Relaxed structures: La4CuZn

In La4CuZn, one Cu atom in 4 was replaced by Ni or Cd. All runs used one cell of 24 atoms, in which the atoms and the lattice relaxed.

La4CuZn (P4/mmm), relaxed in PBEsol:
{"group": "P4/mmm", "cell": {"a": 3.719, "c": 11.8}, "sites": [["Cu", "1a", 0, 0, 0], ["La", "2g", 0, 0, 0.3523], ["La", "2h", 0.5, 0.5, 0.1384], ["Zn", "1d", 0.5, 0.5, 0.5]]}

La4CuZn (P4/mmm), relaxed in HSE06:
{"group": "P4/mmm", "cell": {"a": 3.81, "c": 12.733}, "sites": [["Cu", "1a", 0, 0, 0], ["La", "2g", 0, 0, 0.3625], ["La", "2h", 0.5, 0.5, 0.13], ["Zn", "1d", 0.5, 0.5, 0.5]]}

Ni substituting for Cu in La4CuZn (P4/mmm), 1 in 4, relaxed in r2SCAN:
{"group": "I4/mmm", "cell": {"a": 7.516, "c": 25.56}, "sites": [["Cu", "2b", 0, 0, 0.5], ["Cu", "4c", 0, 0.5, 0], ["La", "4e", 0, 0, 0.1828], ["La", "4e", 0, 0, 0.3197], ["La", "8g", 0, 0.5, 0.1815], ["La", "16m", 0.2452, 0.2452, 0.063], ["Ni", "2a", 0, 0, 0], ["Zn", "8f", 0.25, 0.25, 0.25]]}

Ni substituting for Cu in La4CuZn (P4/mmm), 1 in 4, relaxed in PBEsol:
{"group": "I4/mmm", "cell": {"a": 7.394, "c": 23.66}, "sites": [["Cu", "2b", 0, 0, 0.5], ["Cu", "4c", 0, 0.5, 0], ["La", "4e", 0, 0, 0.177], ["La", "4e", 0, 0, 0.3271], ["La", "8g", 0, 0.5, 0.1759], ["La", "16m", 0.2459, 0.2459, 0.0688], ["Ni", "2a", 0, 0, 0], ["Zn", "8f", 0.25, 0.25, 0.25]]}

Ni substituting for Cu in La4CuZn (P4/mmm), 1 in 4, relaxed in HSE06:
{"group": "I4/mmm", "cell": {"a": 7.585, "c": 25.667}, "sites": [["Cu", "2b", 0, 0, 0.5], ["Cu", "4c", 0, 0.5, 0], ["La", "4e", 0, 0, 0.1836], ["La", "4e", 0, 0, 0.3193], ["La", "8g", 0, 0.5, 0.182], ["La", "16m", 0.2446, 0.2446, 0.0631], ["Ni", "2a", 0, 0, 0], ["Zn", "8f", 0.25, 0.25, 0.25]]}

Cd substituting for Cu in La4CuZn (P4/mmm), 1 in 4, relaxed in r2SCAN:
{"group": "I4/mmm", "cell": {"a": 7.659, "c": 24.794}, "sites": [["Cd", "2a", 0, 0, 0], ["Cu", "2b", 0, 0, 0.5], ["Cu", "4c", 0, 0.5, 0], ["La", "4e", 0, 0, 0.1789], ["La", "4e", 0, 0, 0.3181], ["La", "8g", 0, 0.5, 0.181], ["La", "16m", 0.2404, 0.2404, 0.4319], ["Zn", "8f", 0.25, 0.25, 0.25]]}

Cd substituting for Cu in La4CuZn (P4/mmm), 1 in 4, relaxed in PBEsol:
{"group": "I4/mmm", "cell": {"a": 7.527, "c": 23.366}, "sites": [["Cd", "2a", 0, 0, 0], ["Cu", "2b", 0, 0, 0.5], ["Cu", "4c", 0, 0.5, 0], ["La", "4e", 0, 0, 0.1742], ["La", "4e", 0, 0, 0.3209], ["La", "8g", 0, 0.5, 0.1769], ["La", "16m", 0.2411, 0.2411, 0.4282], ["Zn", "8f", 0.25, 0.25, 0.25]]}

Cd substituting for Cu in La4CuZn (P4/mmm), 1 in 4, relaxed in HSE06:
{"group": "I4/mmm", "cell": {"a": 7.694, "c": 25.378}, "sites": [["Cd", "2a", 0, 0, 0], ["Cu", "2b", 0, 0, 0.5], ["Cu", "4c", 0, 0.5, 0], ["La", "4e", 0, 0, 0.1799], ["La", "4e", 0, 0, 0.3171], ["La", "8g", 0, 0.5, 0.182], ["La", "16m", 0.242, 0.242, 0.4327], ["Zn", "8f", 0.25, 0.25, 0.25]]}
